MnHfSi (P63/mmc)

MnHfSi was built from BeHfSi (P63/mmc) by replacing Be by Mn.

How was it computed?
We optimised the atoms and lattice with plane-wave PBEsol in ABINIT, keeping the symmetry. We then ran r2SCAN+rVV10 (VASP) on the result. For comparison we relaxed it with the machine-learned potential MACE-MPA-0.

Computing times, on virtual CPUs of a shared server
Method | k-points | One run
PBEsol (ABINIT) | 12×12×5 | 1.8 min on 8 CPUs
r2SCAN+rVV10 (VASP) | 12×12×5 | not given
MACE-MPA-0 | n/a | under 1 s on 1 CPU
One run is the wall time to compute the 6-atom cell from scratch, at fixed geometry with those k-points, plus any analysis of its bands, orbitals and charges, which differs between methods.

The cell's proportions changed by 32% as it relaxed. A machine-learned potential finds that this structure, once disturbed, distorts and gains at least 265 meV per atom. The properties listed below are for a state without spin. A further run found that under PBEsol a magnetic state lies lower, so the missing moment comes from the set-up and isn't that functional's prediction. The formation energy's elemental references include antiferromagnetic fcc Mn. The density of states is a broadened average over interpolated bands, and can be 20% or more from the value at the Fermi level itself.

Where are the atoms?
data_MnHfSi
_symmetry_space_group_name_H-M 'P63/mmc'
_symmetry_Int_Tables_number 194
_cell_length_a 4.098
_cell_length_b 4.098
_cell_length_c 5.989
_cell_angle_alpha 90
_cell_angle_beta 90
_cell_angle_gamma 120
loop_
_atom_site_label
_atom_site_fract_x
_atom_site_fract_y
_atom_site_fract_z
Mn1 0.3333 0.6667 0.25
Si1 0.6667 0.3333 0.25
Hf1 0 0 0

What does the calculation predict?
Property | Method and value
Formation energy (eV/atom) | PBEsol gives −0.468, MACE-MPA-0 gives −0.480
Volume per atom (Å³) | PBEsol gives 14.51, MACE-MPA-0 gives 15.42
Bulk modulus (GPa) | MACE-MPA-0 gives 129
Density of states at E_F (states/eV per atom) | PBEsol gives 1.03, r2SCAN+rVV10 gives 0.91
Highest phonon at Γ (cm⁻¹) | MACE-MPA-0 gives 371

It has no band gap in PBEsol, and the states at the Fermi level are mainly Mn d.

What is known of its stability?
At 0 K, local-orbital WC in the program SIESTA finds it unstable, with imaginary vibration at the zone centre (down to 171i cm⁻¹).